Relaxed structures: Ga5AlN6

In Ga5AlN6, every Ga atom was replaced by B, Sc or In. Each began in the structure of Ga5AlN6, and the atoms and the lattice relaxed within its symmetry.

B5AlN6 (P31m), relaxed in PBE (VASP):
{"group": "P31m", "cell": {"a": 4.615, "c": 4.328}, "sites": [["Al", "1a", 0, 0, 0.4892], ["B", "2b", "1/3", "2/3", 0.4946], ["B", "3c", 0, 0.3464, 0.005], ["N", "1a", 0, 0, 0.9202], ["N", "2b", "1/3", "2/3", 0.8693], ["N", "3c", 0, 0.3798, 0.366]]}

Sc5AlN6 (P31m), relaxed in PBE (VASP):
{"group": "P31m", "cell": {"a": 6.326, "c": 4.512}, "sites": [["Al", "1a", 0, 0, 0.4639], ["N", "1a", 0, 0, 0.9102], ["N", "2b", "1/3", "2/3", 0.9345], ["N", "3c", 0, 0.312, 0.4329], ["Sc", "2b", "1/3", "2/3", 0.4406], ["Sc", "3c", 0, 0.3245, 0.9423]]}

In5AlN6 (P31m), relaxed in PBE (VASP):
{"group": "P31m", "cell": {"a": 6.064, "c": 5.658}, "sites": [["Al", "1a", 0, 0, 0.4989], ["In", "2b", "1/3", "2/3", 0.4969], ["In", "3c", 0, 0.3232, 0.9985], ["N", "1a", 0, 0, 0.8361], ["N", "2b", "1/3", "2/3", 0.8826], ["N", "3c", 0, 0.3009, 0.3868]]}

Sc5AlN6 (P31m), held on the lattice of Ga5AlN6, relaxed in PBE (VASP):
{"group": "P31m", "cell": {"a": 5.547, "c": 5.211}, "sites": [["Al", "1a", 0, 0, 0.4969], ["N", "1a", 0, 0, 0.844], ["N", "2b", "1/3", "2/3", 0.884], ["N", "3c", 0, 0.311, 0.3852], ["Sc", "2b", "1/3", "2/3", 0.4973], ["Sc", "3c", 0, 0.3243, 0.9969]]}
